Computed properties of InGa2Te3 (C2/m)

The starting structure is a calculated one, made by putting other elements into a structure from the Materials Project or the Crystallography Open Database and relaxing it with the learned potential PET-OMat.

Method
We optimised the atoms and lattice with plane-wave HSE06+D3 in VASP, keeping the symmetry. For comparison we relaxed it with r2SCAN+D3(BJ) (VASP) and the machine-learned potential PET-OMAD-S+D3(BJ).

Computing times, on virtual CPUs of a shared AMD EPYC server
Method | k-points | One run
HSE06+D3 (VASP) | 3×3×2 | 13 min on 16 CPUs
r2SCAN+D3(BJ) (VASP) | 6×6×3 | 4 min on 8 CPUs
OFR2 (VASP) | 6×6×3 | 3.5 min on 6 CPUs
PET-OMAD-S+D3(BJ) | n/a | under 1 s on 1 CPU
One run is the wall time to compute the 12-atom cell from scratch, at fixed geometry with those k-points, plus any analysis of its bands, orbitals and charges, which differs between methods. Semilocal runs correct the energies, forces and stresses of HSE06+D3 (VASP) for a coarse k-mesh, and a single run's time leaves them out.

Spin-orbit coupling is left out of the properties listed below, though the crystal holds Te. HSE06+D3 (VASP): In tests on layered crystals, this functional mostly had a layer's own lattice within 1%, but put the layers 2 to 3% too far apart. The HSE06+D3 k-mesh is coarse, which can put its gap about 0.1 eV off.

Structure
The crystal is monoclinic (C2/m). Its primitive cell in fractional coordinates:
a, b, c = 4.158, 9.262, 10.846 Å; α, β, γ = 105.65°, 90°, 102.97°
Ga 0.7574 0.5148 0.7061
Ga 0.2426 0.4852 0.2939
Ga 0.5614 0.1228 0.0849
Ga 0.4386 0.8772 0.9151
In 0.8602 0.7204 0.5776
In 0.1398 0.2796 0.4224
Te 0.8497 0.6994 0.9446
Te 0.1503 0.3006 0.0554
Te 0.8384 0.6768 0.3101
Te 0.1616 0.3232 0.6899
Te 0.5351 0.0702 0.3168
Te 0.4649 0.9298 0.6832

Properties
Band gap (eV): HSE06+D3 gives 1.64, r2SCAN+D3(BJ) gives 1.25
Formation energy (eV/atom): r2SCAN+D3(BJ) gives −0.411, PET-OMAD-S+D3(BJ) gives −0.235
Volume per atom (Å³): HSE06+D3 gives 32.59, r2SCAN+D3(BJ) gives 32.23, PET-OMAD-S+D3(BJ) gives 28.96
Bulk modulus (GPa): PET-OMAD-S+D3(BJ) gives 31

Rev-vdW-DF2 in the program VASP disagrees on the band gap, giving 0.66 eV. LDA in the program GPAW disagrees on the band gap, giving 0.84 eV.

Stability
At 0 K, PET-OMAD-S+D3(BJ) finds no imaginary vibration in a supercell of 24 atoms.